Hf4CN2 (Cccm)

Hf4CN2 was built from Hf4CN2 (I-4m2; itself made from Hf4N3 by substitution) by rearranging the C and N atoms into a pattern of space group Cccm.

How was it computed?
VASP relaxed the cell in PBEsol, with PBE PAW potentials (C, N, Hf_pv), a 520 eV cutoff, Gaussian smearing of 0.1 eV. A copy was also relaxed with the machine-learned potential PET-OMat-S.

Computing times, on virtual CPUs of a shared server
Method | k-points | One run
PBEsol (VASP) | 7×7×6 | 3.1 min on 4 CPUs
PET-OMat-S | n/a | under 1 s on 1 CPU
One run is the wall time to compute the 14-atom cell from scratch, at fixed geometry with those k-points, plus any analysis of its bands, orbitals and charges, which differs between methods.

The density of states is a broadened average over interpolated bands, and can be 20% or more from the value at the Fermi level itself. The formation energy's elemental references include diamond-cubic C.

What does the calculation predict?
Property | PBEsol | PET-OMat-S
Formation energy (eV/atom) | −1.433 | −1.371
Volume per atom (Å³) | 13.26 | 13.57
Bulk modulus (GPa) | n/a | 217
Density of states within 0.4 eV of E_F (states/eV per atom) | 0.47 | n/a

It has no band gap in PBEsol, and the states at the Fermi level are mainly Hf d.

What is known of its stability?
At 0 K, PET-OMat-S finds no imaginary vibration at the zone centre. In PBEsol another ordering, of space group I4/mmm, lies 21 meV/atom lower.

Where are the atoms?
The crystal is orthorhombic (Cccm). Its primitive cell in fractional coordinates:
a, b, c = 5.556, 5.556, 6.391 Å; α, β, γ = 90°, 90°, 109.81°
C 0 0.5 0.75
C 0 0.5 0.25
N 0.5 0 0.25
N 0.5 0 0.75
N 0.5 0.5 0
N 0 0 0.5
Hf 0.7396 0.2631 0
Hf 0.2369 0.7604 0.5
Hf 0.251 0.249 0.25
Hf 0.749 0.751 0.75
Hf 0.749 0.751 0.25
Hf 0.251 0.249 0.75
Hf 0.2604 0.7369 0
Hf 0.7631 0.2396 0.5